Relaxed structures: BeO

Hydrostatic pressure was applied to BeO. The atoms and the lattice relaxed at each pressure.

BeO (P63mc), relaxed in PBEsol+D3 (GPAW):
{"group": "P6_3mc", "cell": {"a": 2.697, "c": 4.385}, "sites": [["Be", "2b", "1/3", "2/3", 0.0004], ["O", "2b", "1/3", "2/3", 0.3776]]}

BeO (P63mc), at 2 GPa, relaxed in r2SCAN (VASP):
{"group": "P6_3mc", "cell": {"a": 2.686, "c": 4.363}, "sites": [["Be", "2b", "1/3", "2/3", 0.0001], ["O", "2b", "1/3", "2/3", 0.3779]]}

BeO (P63mc), at 2 GPa, relaxed in PBEsol (VASP):
{"group": "P6_3mc", "cell": {"a": 2.688, "c": 4.365}, "sites": [["Be", "2b", "1/3", "2/3", 0.0001], ["O", "2b", "1/3", "2/3", 0.3779]]}

BeO (P63mc), at 2 GPa, relaxed in PBEsol+D3 (GPAW):
{"group": "P6_3mc", "cell": {"a": 2.689, "c": 4.372}, "sites": [["Be", "2b", "1/3", "2/3", 0.0004], ["O", "2b", "1/3", "2/3", 0.3776]]}

BeO (P63mc), at 4 GPa, relaxed in r2SCAN (VASP):
{"group": "P6_3mc", "cell": {"a": 2.679, "c": 4.35}, "sites": [["Be", "2b", "1/3", "2/3", 0.0001], ["O", "2b", "1/3", "2/3", 0.3779]]}

BeO (P63mc), at 4 GPa, relaxed in PBEsol (VASP):
{"group": "P6_3mc", "cell": {"a": 2.68, "c": 4.352}, "sites": [["Be", "2b", "1/3", "2/3", 0.0001], ["O", "2b", "1/3", "2/3", 0.3779]]}

BeO (P63mc), at 4 GPa, relaxed in PBEsol+D3 (GPAW):
{"group": "P6_3mc", "cell": {"a": 2.682, "c": 4.36}, "sites": [["Be", "2b", "1/3", "2/3", 0.0004], ["O", "2b", "1/3", "2/3", 0.3776]]}

BeO (P63mc), at 6 GPa, relaxed in r2SCAN (VASP):
{"group": "P6_3mc", "cell": {"a": 2.671, "c": 4.338}, "sites": [["Be", "2b", "1/3", "2/3", 0.0001], ["O", "2b", "1/3", "2/3", 0.3779]]}

BeO (P63mc), at 6 GPa, relaxed in PBEsol+D3 (GPAW):
{"group": "P6_3mc", "cell": {"a": 2.674, "c": 4.348}, "sites": [["Be", "2b", "1/3", "2/3", 0.0004], ["O", "2b", "1/3", "2/3", 0.3776]]}
